Computed properties of W2Ti2CN3 (P3m1)

W2Ti2CN3 was derived from W2Mo2CN3 (P3m1; itself made from MoN by substitution) by replacing Mo by Ti.

We optimised the atoms and lattice with plane-wave PBE in VASP, keeping the symmetry. We then ran rSCAN (VASP) on the result. For comparison we relaxed it with the machine-learned potential MACE-MPA-0.

Computing times, on virtual CPUs of a shared server
Method | k-points | One run
PBE (VASP) | 14×14×3 | 3.7 min on 2 CPUs
rSCAN (VASP) | 14×14×3 | 14 min on 2 CPUs
MACE-MPA-0 | n/a | under 1 s on 1 CPU
One run is the wall time to compute the 8-atom cell from scratch, at fixed geometry with those k-points, plus any analysis of its bands, orbitals and charges, which differs between methods.

The density of states is a broadened average over interpolated bands, and can be 20% or more from the value at the Fermi level itself. The formation energy's elemental references include diamond-cubic C. Bulk W2Ti2CN3 was computed with parallel spins. At its relaxed geometry under PBE, the lower of two antiparallel starts ends within 15 meV per magnetic atom, so the true order is left open.

The crystal is trigonal (P3m1). Its primitive cell in extended XYZ format, in Å:
8
Lattice="1.4493 -2.5102 0 -2.8986 0 0 0 0 -11.1472" pbc="T T T"
C 0 0 -4.129
N 0 -1.673 -7.023
N 0 0 -1.36
N 0 -1.673 -9.788
Ti -1.449 -0.837 -8.418
Ti -1.449 -0.837 -11.09
W -1.449 -0.837 -2.754
W -1.449 -0.837 -5.601

At 0 K, MACE-MPA-0 finds no imaginary vibration in a supercell of 32 atoms.

Property | Method and value
Formation energy (eV/atom) | PBE gives −0.852, MACE-MPA-0 gives −0.758
Spin moment per atom (μB) | PBE gives 0.09, rSCAN gives 0.11
Volume per atom (Å³) | PBE gives 10.14, MACE-MPA-0 gives 9.98
Bulk modulus (GPa) | MACE-MPA-0 gives 334
Density of states at E_F (states/eV per atom) | PBE gives 0.42, rSCAN gives 0.30

It has no band gap in PBE, and the states at the Fermi level are mainly Ti d and W d.